Relaxed structures: Ta4N5

Films of Ta4N5 with (001) faces were cut to different thicknesses. Each has the bulk's composition, and bare surfaces. The in-plane lattice was held at the bulk's, and all atoms relaxed.

The (001) surface of Ta4N5 (I4/m), 4.3 Å film, relaxed in PBEsol:
18
Lattice="6.8208 0 0 0 6.8208 0 0 0 15.1268" pbc="T T F"
N 0 0 6.256
N 2.767 1.279 6.426
N 5.542 2.767 6.426
N 1.279 4.054 6.426
N 4.054 5.542 6.426
Ta 4.797 0.794 6.627
Ta 0.794 2.023 6.627
Ta 6.027 4.797 6.627
Ta 2.023 6.027 6.627
Ta 2.617 1.387 8.5
Ta 5.434 2.617 8.5
Ta 1.387 4.204 8.5
Ta 4.204 5.434 8.5
N 4.689 0.643 8.701
N 0.643 2.131 8.701
N 6.178 4.689 8.701
N 2.131 6.178 8.701
N 3.41 3.41 8.871

The (001) surface of Ta4N5 (I4/m), 4.3 Å film, relaxed in r2SCAN:
18
Lattice="6.8607 0 0 0 6.8607 0 0 0 15.1268" pbc="T T F"
N 0 0 6.252
N 2.789 1.275 6.424
N 5.586 2.789 6.424
N 1.275 4.071 6.424
N 4.071 5.586 6.424
Ta 4.827 0.815 6.627
Ta 0.815 2.033 6.627
Ta 6.046 4.827 6.627
Ta 2.033 6.046 6.627
Ta 2.616 1.397 8.5
Ta 5.464 2.616 8.5
Ta 1.397 4.245 8.5
Ta 4.245 5.464 8.5
N 4.705 0.641 8.702
N 0.641 2.156 8.702
N 6.22 4.705 8.702
N 2.156 6.22 8.702
N 3.43 3.43 8.875

The (001) surface of Ta4N5 (I4/m), 6.4 Å film, relaxed in PBEsol:
27
Lattice="6.8208 0 0 0 6.8208 0 0 0 17.2535" pbc="T T F"
N 0 0 6.26
N 2.768 1.253 6.44
N 5.568 2.768 6.44
N 1.253 4.053 6.44
N 4.053 5.568 6.44
Ta 4.832 0.772 6.646
Ta 0.772 1.989 6.646
Ta 6.049 4.832 6.646
Ta 1.989 6.049 6.646
N 4.796 0.658 8.627
Ta 2.758 1.484 8.627
N 0.658 2.024 8.627
Ta 5.337 2.758 8.627
N 3.41 3.41 8.627
Ta 1.484 4.063 8.627
N 6.163 4.796 8.627
Ta 4.063 5.337 8.627
N 2.024 6.163 8.627
Ta 4.832 0.772 10.608
Ta 0.772 1.989 10.608
Ta 6.049 4.832 10.608
Ta 1.989 6.049 10.608
N 2.768 1.253 10.813
N 5.568 2.768 10.813
N 1.253 4.053 10.813
N 4.053 5.568 10.813
N 0 0 10.994

The (001) surface of Ta4N5 (I4/m), 6.4 Å film, relaxed in r2SCAN:
27
Lattice="6.8607 0 0 0 6.8607 0 0 0 17.2535" pbc="T T F"
N 0 0 6.268
N 2.782 1.247 6.438
N 5.614 2.782 6.438
N 1.247 4.078 6.438
N 4.078 5.614 6.438
Ta 4.865 0.781 6.644
Ta 0.781 1.995 6.644
Ta 6.079 4.865 6.644
Ta 1.995 6.079 6.644
N 4.808 0.657 8.627
Ta 2.771 1.507 8.627
N 0.657 2.053 8.627
Ta 5.354 2.771 8.627
N 3.43 3.43 8.627
Ta 1.507 4.09 8.627
N 6.204 4.808 8.627
Ta 4.09 5.354 8.627
N 2.053 6.204 8.627
Ta 4.865 0.781 10.61
Ta 0.781 1.995 10.61
Ta 6.079 4.865 10.61
Ta 1.995 6.079 10.61
N 2.782 1.247 10.815
N 5.614 2.782 10.815
N 1.247 4.078 10.815
N 4.078 5.614 10.815
N 0 0 10.985

The (001) surface of Ta4N5 (I4/m), 8.5 Å film, relaxed in PBEsol:
36
Lattice="6.8208 0 0 0 6.8208 0 0 0 19.3803" pbc="T T F"
N 0 0 6.287
N 2.743 1.273 6.415
N 5.548 2.743 6.415
N 1.273 4.078 6.415
N 4.078 5.548 6.415
Ta 4.785 0.797 6.612
Ta 0.797 2.036 6.612
Ta 6.023 4.785 6.612
Ta 2.036 6.023 6.612
N 4.732 0.625 8.624
Ta 2.724 1.487 8.589
N 0.625 2.089 8.624
Ta 5.334 2.724 8.589
N 3.41 3.41 8.646
Ta 1.487 4.097 8.589
N 6.196 4.732 8.624
Ta 4.097 5.334 8.589
N 2.089 6.196 8.624
N 0 0 10.734
Ta 4.898 0.687 10.791
N 2.785 1.322 10.756
Ta 0.687 1.923 10.791
N 5.499 2.785 10.756
N 1.322 4.036 10.756
Ta 6.134 4.898 10.791
N 4.036 5.499 10.756
Ta 1.923 6.134 10.791
Ta 2.613 1.375 12.768
Ta 5.446 2.613 12.768
Ta 1.375 4.208 12.768
Ta 4.208 5.446 12.768
N 4.683 0.668 12.966
N 0.668 2.138 12.966
N 6.153 4.683 12.966
N 2.138 6.153 12.966
N 3.41 3.41 13.094

The (001) surface of Ta4N5 (I4/m), 8.5 Å film, relaxed in r2SCAN:
36
Lattice="6.8607 0 0 0 6.8607 0 0 0 19.3803" pbc="T T F"
N 0 0 6.302
N 2.757 1.257 6.382
N 5.604 2.757 6.382
N 1.257 4.104 6.382
N 4.104 5.604 6.382
Ta 4.801 0.86 6.601
Ta 0.86 2.06 6.601
Ta 6.001 4.801 6.601
Ta 2.06 6.001 6.601
N 4.741 0.63 8.63
Ta 2.742 1.5 8.554
N 0.63 2.119 8.63
Ta 5.36 2.742 8.554
N 3.43 3.43 8.636
Ta 1.5 4.119 8.554
N 6.231 4.741 8.63
Ta 4.119 5.36 8.554
N 2.119 6.231 8.63
N 0 0 10.745
Ta 4.931 0.688 10.826
N 2.801 1.311 10.75
Ta 0.688 1.93 10.826
N 5.55 2.801 10.75
N 1.311 4.06 10.75
Ta 6.172 4.931 10.826
N 4.06 5.55 10.75
Ta 1.93 6.172 10.826
Ta 2.57 1.371 12.779
Ta 5.49 2.57 12.779
Ta 1.371 4.29 12.779
Ta 4.29 5.49 12.779
N 4.687 0.674 12.998
N 0.674 2.174 12.998
N 6.187 4.687 12.998
N 2.174 6.187 12.998
N 3.43 3.43 13.078
